Relaxed structures from a DFT study of Re on C's site in C (Fd-3m)

They can include metastable forms, forms that only their symmetry keeps from distorting, and reference structures, such as a clean host or a free molecule. Many lattices were held, and may come from another functional.

A supercell with the defect (63 C and 1 Re atoms, charge -1), relaxed in r2SCAN:
64
Lattice="0 0 7.1222 0 -7.1222 0 7.1222 0 0" pbc="T T T"
Re 0.446 -6.677 0.445
C 4.007 -6.677 0.445
C 2.271 -4.851 0.422
C 0.445 -3.116 0.445
C 4.007 -3.116 0.445
C 5.742 -1.381 0.422
C 5.742 -4.851 0.469
C 2.271 -1.381 0.469
C 3.121 -5.79 1.333
C 1.333 -4.002 1.333
C 4.869 -3.979 1.331
C 3.144 -2.253 1.331
C 6.68 -2.23 1.333
C 4.893 -0.442 1.333
C 6.508 -5.618 1.505
C 1.505 -0.615 1.505
C 3.999 -4.894 2.228
C 2.228 -3.124 2.228
C 5.785 -3.108 2.228
C 4.014 -1.338 2.228
C 2.271 -6.701 2.271
C 5.742 -6.654 2.271
C 0.422 -4.851 2.271
C 0.469 -1.381 2.271
C 1.333 -5.79 3.12
C 4.869 -5.791 3.144
C 3.113 -4.009 3.113
C 6.682 -3.979 3.144
C 1.331 -2.253 3.144
C 4.9 -2.223 3.113
C 3.144 -0.441 3.144
C 6.68 -0.442 3.12
C 0.445 -6.677 4.006
C 4.007 -6.677 4.006
C 2.228 -4.894 3.999
C 5.785 -4.894 4.014
C 0.446 -3.116 4.006
C 4.007 -3.116 4.006
C 2.228 -1.338 4.014
C 5.785 -1.338 3.999
C 3.144 -5.791 4.869
C 6.68 -5.79 4.892
C 1.331 -3.979 4.869
C 4.9 -4.009 4.9
C 6.682 -2.253 4.869
C 3.113 -2.223 4.9
C 1.333 -0.442 4.892
C 4.869 -0.441 4.869
C 2.271 -6.654 5.741
C 5.742 -6.701 5.742
C 0.469 -4.851 5.741
C 0.422 -1.381 5.741
C 4.014 -4.894 5.785
C 2.228 -3.108 5.785
C 5.785 -3.124 5.785
C 3.999 -1.338 5.785
C 1.505 -5.617 6.508
C 6.508 -0.614 6.508
C 4.893 -5.79 6.68
C 3.144 -3.979 6.682
C 6.68 -4.002 6.68
C 4.869 -2.253 6.682
C 1.333 -2.23 6.68
C 3.121 -0.442 6.68

A supercell with the defect (215 C and 1 Re atoms, charge -1), relaxed in r2SCAN:
216
Lattice="0 0 10.6834 0 -10.6834 0 10.6834 0 0" pbc="T T T"
Re 0.442 -10.235 0.449
C 4.011 -10.239 0.445
C 7.563 -10.238 0.445
C 5.787 -8.455 0.445
C 2.279 -8.406 0.421
C 0.445 -6.673 0.445
C 4.027 -6.657 0.441
C 7.546 -6.656 0.449
C 2.229 -4.897 0.445
C 5.787 -4.897 0.445
C 9.345 -4.897 0.445
C 0.445 -3.121 0.445
C 4.027 -3.137 0.449
C 7.547 -3.137 0.441
C 9.296 -1.388 0.421
C 5.787 -1.338 0.445
C 9.294 -8.404 0.47
C 2.279 -1.389 0.469
C 3.127 -9.35 1.333
C 6.673 -9.345 1.338
C 1.333 -7.557 1.334
C 4.9 -7.562 1.336
C 8.416 -7.526 1.337
C 3.121 -5.783 1.336
C 6.667 -5.777 1.336
C 10.236 -5.783 1.338
C 1.338 -4.01 1.338
C 4.906 -4.016 1.336
C 8.452 -4.01 1.336
C 3.157 -2.267 1.336
C 6.673 -2.231 1.336
C 10.24 -2.236 1.333
C 4.9 -0.448 1.338
C 8.447 -0.443 1.334
C 10.062 -9.171 1.512
C 1.509 -0.619 1.507
C 5.787 -10.238 2.228
C 4.01 -8.458 2.226
C 7.549 -8.448 2.235
C 2.226 -6.674 2.226
C 5.784 -6.673 2.228
C 9.338 -6.659 2.235
C 0.445 -4.897 2.228
C 4.01 -4.899 2.228
C 7.563 -4.894 2.228
C 2.235 -3.134 2.235
C 5.789 -3.12 2.228
C 9.348 -3.12 2.226
C 4.024 -1.345 2.235
C 7.564 -1.336 2.226
C 2.279 -10.262 2.277
C 9.294 -10.213 2.28
C 0.42 -8.404 2.28
C 0.469 -1.388 2.277
C 1.333 -9.35 3.126
C 4.9 -9.347 3.121
C 3.115 -7.569 3.115
C 6.669 -7.562 3.121
C 1.336 -5.783 3.121
C 4.896 -5.787 3.117
C 8.452 -5.779 3.121
C 3.121 -4.014 3.121
C 6.678 -4.005 3.117
C 10.237 -4.01 3.121
C 4.904 -2.231 3.121
C 8.459 -2.224 3.115
C 6.673 -0.446 3.121
C 10.24 -0.443 3.126
C 8.416 -9.347 3.158
C 10.237 -7.526 3.158
C 1.336 -2.266 3.157
C 3.157 -0.446 3.157
C 0.445 -10.238 4.01
C 4.027 -10.242 4.027
C 7.546 -10.234 4.028
C 2.226 -8.458 4.009
C 5.784 -8.455 4.01
C 9.338 -8.448 4.024
C 0.441 -6.656 4.028
C 4.006 -6.678 4.006
C 7.564 -6.674 4.009
C 2.229 -4.899 4.01
C 5.787 -4.897 4.007
C 9.345 -4.894 4.01
C 0.449 -3.137 4.027
C 4.009 -3.119 4.009
C 7.568 -3.116 4.006
C 2.235 -1.345 4.024
C 5.789 -1.338 4.01
C 9.348 -1.336 4.009
C 3.121 -9.347 4.9
C 6.667 -9.348 4.906
C 10.236 -9.345 4.901
C 1.336 -7.562 4.901
C 4.896 -7.566 4.896
C 8.452 -7.562 4.905
C 3.117 -5.787 4.896
C 6.676 -5.786 4.898
C 10.238 -5.777 4.906
C 1.335 -4.016 4.906
C 4.898 -4.007 4.898
C 8.456 -4.005 4.896
C 3.121 -2.231 4.904
C 6.678 -2.227 4.896
C 10.237 -2.231 4.9
C 1.338 -0.448 4.9
C 4.906 -0.445 4.906
C 8.452 -0.446 4.901
C 2.229 -10.238 5.787
C 5.787 -10.239 5.787
C 9.345 -10.238 5.787
C 0.445 -8.455 5.787
C 4.01 -8.455 5.784
C 7.563 -8.455 5.789
C 2.229 -6.673 5.784
C 5.787 -6.676 5.787
C 9.345 -6.673 5.789
C 0.445 -4.897 5.787
C 4.008 -4.897 5.787
C 7.566 -4.897 5.787
C 2.229 -3.12 5.789
C 5.787 -3.117 5.787
C 9.346 -3.12 5.784
C 0.445 -1.338 5.787
C 4.01 -1.338 5.789
C 7.564 -1.338 5.784
C 1.338 -9.345 6.673
C 4.906 -9.348 6.668
C 8.452 -9.347 6.673
C 3.121 -7.562 6.67
C 6.678 -7.566 6.678
C 10.237 -7.562 6.673
C 1.335 -5.777 6.668
C 4.898 -5.786 6.676
C 8.456 -5.787 6.678
C 3.117 -4.006 6.678
C 6.676 -4.007 6.676
C 10.238 -4.016 6.668
C 1.336 -2.231 6.673
C 4.896 -2.227 6.678
C 8.453 -2.231 6.67
C 3.121 -0.446 6.673
C 6.668 -0.445 6.668
C 10.236 -0.448 6.673
C 4.027 -10.235 7.546
C 7.547 -10.242 7.547
C 2.235 -8.449 7.55
C 0.449 -6.657 7.547
C 0.441 -3.137 7.546
C 9.339 -1.345 7.55
C 0.445 -10.239 7.563
C 5.789 -8.455 7.563
C 9.348 -8.458 7.564
C 4.009 -6.674 7.564
C 7.568 -6.678 7.568
C 2.229 -4.894 7.563
C 5.787 -4.897 7.566
C 9.346 -4.899 7.563
C 4.006 -3.116 7.568
C 7.565 -3.119 7.564
C 2.226 -1.336 7.564
C 5.785 -1.338 7.563
C 10.24 -9.35 8.447
C 3.157 -9.347 8.417
C 1.336 -7.526 8.417
C 10.238 -2.267 8.417
C 1.334 -0.443 8.447
C 8.417 -0.446 8.417
C 6.673 -9.347 8.453
C 4.904 -7.562 8.453
C 8.459 -7.569 8.459
C 3.121 -5.779 8.453
C 6.678 -5.787 8.456
C 10.237 -5.783 8.453
C 1.336 -4.01 8.452
C 4.896 -4.006 8.456
C 8.453 -4.014 8.453
C 3.115 -2.225 8.459
C 6.67 -2.231 8.453
C 4.901 -0.446 8.452
C 9.296 -10.262 9.295
C 2.279 -10.214 9.294
C 5.787 -10.238 9.345
C 7.564 -8.458 9.348
C 0.469 -8.406 9.295
C 4.024 -8.449 9.338
C 2.235 -6.66 9.339
C 5.789 -6.673 9.345
C 9.348 -6.674 9.348
C 0.445 -4.897 9.345
C 4.01 -4.894 9.345
C 7.564 -4.899 9.345
C 2.226 -3.12 9.348
C 5.785 -3.12 9.345
C 9.339 -3.134 9.338
C 0.421 -1.389 9.294
C 4.01 -1.336 9.348
C 7.55 -1.345 9.339
C 1.509 -9.177 10.064
C 10.067 -0.619 10.064
C 4.9 -9.345 10.236
C 8.447 -9.35 10.241
C 6.673 -7.562 10.238
C 10.24 -7.557 10.241
C 3.157 -7.526 10.237
C 1.338 -5.783 10.236
C 4.906 -5.777 10.238
C 8.452 -5.783 10.238
C 3.121 -4.01 10.238
C 6.668 -4.016 10.238
C 10.236 -4.01 10.236
C 8.417 -2.266 10.237
C 1.334 -2.237 10.24
C 4.901 -2.231 10.238
C 3.127 -0.443 10.24
C 6.673 -0.448 10.236

A supercell with the defect (63 C and 1 Re atoms, charge -1), relaxed in HSE06 with r2SCAN's correction to the forces for the k-mesh:
64
Lattice="0 0 7.0868 0 -7.0868 0 7.0868 0 0" pbc="T T T"
Re 0.446 -6.646 0.44
C 3.987 -6.645 0.442
C 2.261 -4.827 0.42
C 0.444 -3.101 0.442
C 3.987 -3.101 0.443
C 5.713 -1.375 0.42
C 5.714 -4.828 0.464
C 2.261 -1.375 0.465
C 3.103 -5.76 1.327
C 1.325 -3.982 1.327
C 4.844 -3.958 1.325
C 3.127 -2.242 1.325
C 6.646 -2.217 1.327
C 4.868 -0.439 1.327
C 6.474 -5.588 1.499
C 1.5 -0.614 1.502
C 3.98 -4.871 2.216
C 2.217 -3.108 2.216
C 5.757 -3.094 2.216
C 3.994 -1.332 2.216
C 2.261 -6.666 2.26
C 5.714 -6.623 2.259
C 0.422 -4.828 2.259
C 0.465 -1.375 2.26
C 1.325 -5.76 3.105
C 4.844 -5.761 3.129
C 3.097 -3.988 3.098
C 6.647 -3.958 3.129
C 1.324 -2.242 3.129
C 4.874 -2.211 3.098
C 3.127 -0.439 3.129
C 6.646 -0.439 3.105
C 0.444 -6.645 3.986
C 3.987 -6.644 3.985
C 2.217 -4.871 3.978
C 5.757 -4.871 3.992
C 0.443 -3.101 3.985
C 3.987 -3.101 3.986
C 2.217 -1.332 3.993
C 5.757 -1.332 3.978
C 3.127 -5.761 4.845
C 1.324 -3.958 4.845
C 6.647 -2.242 4.845
C 4.844 -0.439 4.845
C 6.646 -5.76 4.87
C 4.874 -3.988 4.876
C 3.097 -2.211 4.876
C 1.325 -0.439 4.87
C 5.713 -6.666 5.712
C 2.261 -6.622 5.712
C 0.465 -4.827 5.712
C 0.421 -1.375 5.712
C 3.994 -4.871 5.755
C 2.217 -3.094 5.755
C 5.757 -3.108 5.755
C 3.98 -1.332 5.755
C 1.5 -5.585 6.473
C 6.471 -0.614 6.473
C 4.868 -5.76 6.647
C 3.127 -3.958 6.648
C 6.646 -3.982 6.647
C 1.325 -2.217 6.648
C 4.844 -2.242 6.648
C 3.103 -0.439 6.648

A supercell with the defect (63 C and 1 Re atoms, charge -1), relaxed in PBEsol with r2SCAN's correction to the forces for the k-mesh:
64
Lattice="0 0 7.1099 0 -7.1099 0 7.1099 0 0" pbc="T T T"
Re 0.444 -6.665 0.445
C 4 -6.666 0.443
C 2.268 -4.844 0.423
C 0.445 -3.112 0.443
C 4 -3.111 0.444
C 5.733 -1.379 0.423
C 5.732 -4.843 0.464
C 2.268 -1.38 0.465
C 3.113 -5.779 1.331
C 1.329 -3.995 1.331
C 4.859 -3.971 1.33
C 3.138 -2.249 1.331
C 6.668 -2.225 1.331
C 4.884 -0.441 1.331
C 6.491 -5.603 1.507
C 1.506 -0.617 1.507
C 3.993 -4.887 2.223
C 2.225 -3.119 2.223
C 5.775 -3.104 2.223
C 4.007 -1.336 2.223
C 2.268 -6.687 2.266
C 5.732 -6.646 2.267
C 0.425 -4.843 2.267
C 0.466 -1.379 2.266
C 1.329 -5.779 3.115
C 4.859 -5.78 3.139
C 3.107 -4.001 3.109
C 6.668 -3.971 3.139
C 1.329 -2.249 3.139
C 4.89 -2.218 3.109
C 3.138 -0.44 3.139
C 6.668 -0.441 3.115
C 0.445 -6.666 3.998
C 4 -6.666 3.999
C 2.225 -4.887 3.991
C 5.775 -4.887 4.006
C 0.445 -3.111 3.999
C 4 -3.111 3.998
C 2.225 -1.336 4.006
C 5.775 -1.336 3.991
C 3.138 -5.779 4.861
C 6.668 -5.779 4.885
C 1.329 -3.971 4.861
C 4.89 -4.001 4.892
C 3.107 -2.218 4.892
C 6.668 -2.249 4.861
C 1.329 -0.44 4.886
C 4.859 -0.44 4.861
C 5.733 -6.687 5.731
C 2.268 -6.645 5.73
C 0.466 -4.844 5.73
C 0.424 -1.379 5.73
C 4.007 -4.887 5.773
C 2.225 -3.104 5.774
C 5.775 -3.119 5.773
C 3.993 -1.336 5.774
C 1.506 -5.603 6.493
C 6.492 -0.617 6.493
C 4.884 -5.779 6.669
C 3.138 -3.97 6.67
C 6.668 -3.995 6.669
C 1.329 -2.224 6.67
C 4.859 -2.249 6.67
C 3.113 -0.44 6.67
